Relaxed structures: HfTiC2

In HfTiC2, one C atom in 16 (next to 2 Hf and 4 Ti) was replaced by B, O or F. All runs used one cell of 32 atoms, in which the atoms and the lattice relaxed.

B substituting for C (next to 2 Hf and 4 Ti) in HfTiC2 (P4/mmm), 1 in 16, relaxed in PBEsol (VASP):
{"group": "I4/mmm", "cell": {"a": 8.964, "c": 8.944}, "sites": [["B", "2a", 0, 0, 0], ["C", "2b", 0, 0, 0.5], ["C", "4c", 0, 0.5, 0], ["C", "8h", 0.2496, 0.2496, 0.5], ["C", "16n", 0, 0.2503, 0.2506], ["Hf", "4d", 0, 0.5, 0.25], ["Hf", "4e", 0, 0, 0.2553], ["Hf", "8f", 0.25, 0.25, 0.25], ["Ti", "8i", 0, 0.2546, 0], ["Ti", "8j", 0, 0.2506, 0.5]]}

O substituting for C (next to 2 Hf and 4 Ti) in HfTiC2 (P4/mmm), 1 in 16, relaxed in PBEsol (VASP):
{"group": "I4/mmm", "cell": {"a": 8.964, "c": 8.884}, "sites": [["C", "2b", 0, 0, 0.5], ["C", "4c", 0, 0.5, 0], ["C", "8h", 0.2494, 0.2494, 0.5], ["C", "16n", 0, 0.2495, 0.247], ["Hf", "4d", 0, 0.5, 0.25], ["Hf", "4e", 0, 0, 0.2457], ["Hf", "8f", 0.25, 0.25, 0.25], ["O", "2a", 0, 0, 0], ["Ti", "8i", 0, 0.2616, 0], ["Ti", "8j", 0, 0.246, 0.5]]}

F substituting for C (next to 2 Hf and 4 Ti) in HfTiC2 (P4/mmm), 1 in 16, relaxed in PBEsol (VASP):
{"group": "I4/mmm", "cell": {"a": 8.992, "c": 8.91}, "sites": [["C", "2b", 0, 0, 0.5], ["C", "4c", 0, 0.5, 0], ["C", "8h", 0.2492, 0.2492, 0], ["C", "16n", 0, 0.2491, 0.2469], ["F", "2a", 0, 0, 0], ["Hf", "4d", 0, 0.5, 0.25], ["Hf", "4e", 0, 0, 0.2562], ["Hf", "8f", 0.25, 0.25, 0.25], ["Ti", "8i", 0, 0.27, 0], ["Ti", "8j", 0, 0.2472, 0.5]]}
